Relaxed structures: WMo3

The amount of Ta in WMo3 was varied, by putting it in place of one Mo atom (next to 8 Mo) in cells of 36, 16 and 8 atoms. In each cell the atoms and the lattice relaxed.

WMo3 (Cmmm), relaxed in PBEsol (VASP):
{"group": "Cmmm", "cell": {"a": 3.138, "b": 4.437, "c": 8.882}, "sites": [["Mo", "2d", 0, 0, 0.5], ["Mo", "4l", 0, 0.5, 0.2508], ["W", "2a", 0, 0, 0]]}

Ta substituting for Mo (next to 8 Mo) in WMo3 (Cmmm), 3.7% Ta, relaxed in PBEsol (VASP):
{"group": "Cmmm", "cell": {"a": 9.423, "b": 13.309, "c": 8.894}, "sites": [["Mo", "4h", 0.1663, 0.5, 0.5], ["Mo", "4j", 0, 0.3336, 0.5], ["Mo", "4l", 0, 0.5, 0.2509], ["Mo", "8n", 0, 0.167, 0.2504], ["Mo", "8o", 0.1678, 0, 0.2491], ["Mo", "8q", 0.1677, 0.1679, 0.5], ["Mo", "16r", 0.1664, 0.3334, 0.2503], ["Ta", "2d", 0, 0, 0.5], ["W", "2a", 0, 0, 0], ["W", "4g", 0.1668, 0.5, 0], ["W", "4i", 0, 0.3336, 0], ["W", "8p", 0.1666, 0.1669, 0]]}

Ta substituting for Mo (next to 8 Mo) in WMo3 (Cmmm), 8.33% Ta, relaxed in PBEsol (VASP):
{"group": "Fmmm", "cell": {"a": 6.293, "b": 8.887, "c": 17.808}, "sites": [["Mo", "4a", 0, 0, 0], ["Mo", "8e", 0.25, 0.25, 0], ["Mo", "16m", 0, 0.2497, 0.3749], ["Mo", "16n", 0.2487, 0, 0.1257], ["Ta", "4b", 0, 0, 0.5], ["W", "8f", 0.25, 0.25, 0.25], ["W", "8i", 0, 0, 0.2497]]}

Ta substituting for Mo (next to 8 Mo) in WMo3 (Cmmm), 16.7% Ta, relaxed in PBEsol (VASP):
8
Lattice="3.1562 0 0 0 -4.459 0 -1.5781 2.2295 -8.9263" pbc="T T T"
W 1.578 -2.23 -8.921
Mo 0 -2.23 -6.735
Mo 1.578 0 -6.698
Ta 1.578 -2.23 -4.463
Mo 0 0 -4.463
Mo 0 -2.23 -2.191
Mo 1.578 0 -2.228
W 1.578 -2.23 -0.005

Ta substituting for Mo (next to 8 Mo) in WMo3 (Cmmm), 16.7% Ta, relaxed in PBE (SIESTA):
8
Lattice="3.1907 0 0 0 -4.5071 0 -1.5954 2.2536 -9.0234" pbc="T T T"
W 1.595 -2.254 -9.019
Mo 0 -2.254 -6.809
Mo 1.595 0 -6.771
Ta 1.595 -2.254 -4.512
Mo 0 0 -4.512
Mo 1.595 0 -2.252
Mo 0 -2.254 -2.214
W 1.595 -2.254 -0.005
